Relaxed structures: Fe5Co3

Biaxial strain was applied to Fe5Co3 in the (111) plane. Positive strain is tensile. The atoms and the rest of the lattice relaxed, so that the only stress is the imposed one.

Fe5Co3 (Im-3m), -3% biaxial strain in the (111) plane, spin-polarized, relaxed in PBEsol (VASP):
{"group": "R-3m", "cell": {"a": 7.688, "c": 4.956}, "sites": [["Co", "9e", 0, 0.5, 0], ["Fe", "3a", 0, 0, 0], ["Fe", "3b", 0, 0, 0.5], ["Fe", "9d", 0, 0.5, 0.5]]}

Fe5Co3 (Im-3m), -1.5% biaxial strain in the (111) plane, spin-polarized, relaxed in PBEsol (VASP):
{"group": "R-3m", "cell": {"a": 7.807, "c": 4.901}, "sites": [["Co", "9e", 0, 0.5, 0], ["Fe", "3a", 0, 0, 0], ["Fe", "3b", 0, 0, 0.5], ["Fe", "9d", 0, 0.5, 0.5]]}

Fe5Co3 (Im-3m), +1.5% biaxial strain in the (111) plane, spin-polarized, relaxed in PBEsol (VASP):
{"group": "R-3m", "cell": {"a": 8.044, "c": 4.812}, "sites": [["Co", "9e", 0, 0.5, 0], ["Fe", "3a", 0, 0, 0], ["Fe", "3b", 0, 0, 0.5], ["Fe", "9d", 0, 0.5, 0.5]]}

Fe5Co3 (Im-3m), +3% biaxial strain in the (111) plane, spin-polarized, relaxed in PBEsol (VASP):
{"group": "R-3m", "cell": {"a": 8.163, "c": 4.777}, "sites": [["Co", "9e", 0, 0.5, 0], ["Fe", "3a", 0, 0, 0], ["Fe", "3b", 0, 0, 0.5], ["Fe", "9d", 0, 0.5, 0.5]]}

Fe5Co3 (Im-3m), +3% biaxial strain in the (111) plane, other dimensions held, spin-polarized, relaxed in PBEsol (VASP):
{"group": "R-3m", "cell": {"a": 8.163, "c": 4.853}, "sites": [["Co", "9e", 0, 0.5, 0], ["Fe", "3a", 0, 0, 0], ["Fe", "3b", 0, 0, 0.5], ["Fe", "9d", 0, 0.5, 0.5]]}
